Computed properties of CdMg2S2Se (R3m)

CdMg2S2Se was built from CdZn2S2Se (R3m; itself made from ZnS by substitution) by replacing Zn by Mg.

Structure relaxed by r2SCAN in our DFT code. Relaxed separately: the hybrid HSE06 (VASP), PBEsol (our DFT code) and the machine-learned potential PET-OMAD-S.

Computing times, on virtual CPUs of a shared Intel Xeon server
Method | k-points | One run
r2SCAN (our DFT code) | 8×8×8 | 2.2 min on 1 CPU
PBEsol (our DFT code) | 8×8×8 | 70 s on 1 CPU
HSE06 (VASP) | 4×4×4 | not given
PET-OMAD-S | n/a | under 1 s on 1 CPU
One run is the wall time to compute the 6-atom cell from scratch, at fixed geometry with those k-points, plus any analysis of its bands, orbitals and charges, which differs between methods. Semilocal runs correct the energies, forces and stresses of HSE06 (VASP) for a coarse k-mesh, and a single run's time leaves them out.

The formation energy's elemental references include the S8 molecule. The HSE06 k-mesh is coarse, which can put its gap about 0.1 eV off.

The crystal is trigonal (R3m). Its primitive cell in extended XYZ format, in Å:
6
Lattice="-4.1146 0 0 2.0573 -3.5634 0 2.0573 1.1878 10.1053" pbc="T T T"
S -2.057 -1.188 4.066
S 0 -2.376 0.891
Mg 0 0 0.149
Mg 0 -2.376 3.349
Se 0 -2.376 7.677
Cd 2.057 -1.188 6.605

Cd has 1 S at 2.54 and 3 Se at 2.61 Å.

Band gap (eV): r2SCAN gives 2.16, HSE06 gives 2.57, PBEsol gives 1.54
Formation energy (eV/atom): r2SCAN gives −1.334, HSE06 gives −1.249, PBEsol gives −1.111, PET-OMAD-S gives −1.109
Volume per atom (Å³): r2SCAN gives 24.69, HSE06 gives 24.70, PBEsol gives 24.38, PET-OMAD-S gives 24.38
Mean static permittivity: PBEsol gives 7.9
Bulk modulus (GPa): PBEsol gives 55, PET-OMAD-S gives 53
Harmonic-mean electron mass (m_e): r2SCAN gives 0.215, HSE06 gives 0.211, PBEsol gives 0.179
Harmonic-mean hole mass (m_e): r2SCAN gives 0.49, HSE06 gives 0.48, PBEsol gives 0.41
Mean electronic permittivity: PBEsol gives 5.08
Shear modulus (GPa): PBEsol gives 16, PET-OMAD-S gives 16

In r2SCAN the gap is direct; the valence edge is mainly Se p.

At 0 K, r2SCAN finds no imaginary vibration at the zone centre.